Computed properties of Sc4Ni3PtPd4Zn2Cd2 (Fmm2)

This crystal was built from ScPtPdZn (I-4m2) by making a 1 + 1 superlattice of Zn and Cd (001) planes, then replacing 75% of the Pt by Ni in an ordered pattern.

VASP relaxed the cell in r2SCAN, with PBE PAW potentials (Sc_sv, Ni, Zn, Pd, Cd, Pt), a 450 eV cutoff, Gaussian smearing of 0.1 eV. A copy was also relaxed with PBEsol (VASP).

Computing times, on virtual CPUs of a shared Intel Xeon server
Method | k-points | One run
r2SCAN (VASP) | 6×6×6 | 4.3 min on 16 CPUs
PBEsol (VASP) | 6×6×6 | 3.4 min on 6 CPUs
One run is the wall time to compute the 16-atom cell from scratch, at fixed geometry with those k-points, plus any analysis of its bands, orbitals and charges, which differs between methods.

The properties listed below are for a state with no moment on Ni. The density of states is a broadened average over interpolated bands, and can be 20% or more from the value at the Fermi level itself.

The crystal is orthorhombic (Fmm2). Its primitive cell in POSCAR format:
Sc4Ni3PtPd4Zn2Cd2
1.0
-4.1526 4.1809 0
4.1526 4.1809 0
0 -4.1809 -7.2155
Sc Cd Zn Pd Ni Pt
4 2 2 4 3 1
Direct
0.9998 0.9982 0.998
0.4982 0.4998 0.998
0.7542 0.2542 0.503
0.2489 0.7489 0.503
0.9926 0.4926 0.9949
0.5023 0.0023 0.9949
0.7553 0.7492 0.5045
0.2492 0.2553 0.5045
0.6179 0.1179 0.7357
0.1202 0.6202 0.7403
0.8808 0.8808 0.2616
0.3808 0.3808 0.2616
0.1192 0.1192 0.7383
0.6192 0.6192 0.7383
0.8808 0.3808 0.2617
0.3807 0.8807 0.2615

Formation energy (eV/atom): r2SCAN gives −0.618, PBEsol gives −0.610
Volume per atom (Å³): r2SCAN gives 15.66, PBEsol gives 15.27
Density of states within 0.4 eV of E_F (states/eV per atom): r2SCAN gives 0.51, PBEsol gives 0.50

It has no band gap in r2SCAN.

At 0 K, the machine-learned potential MACE-MPA-0 finds no imaginary vibration in a supercell of 64 atoms. Its r2SCAN energy of mixing from Sc2Pt2Pd2ZnCd and Sc2Ni2Pd2ZnCd in the P-4m2 structure is +6 meV/atom.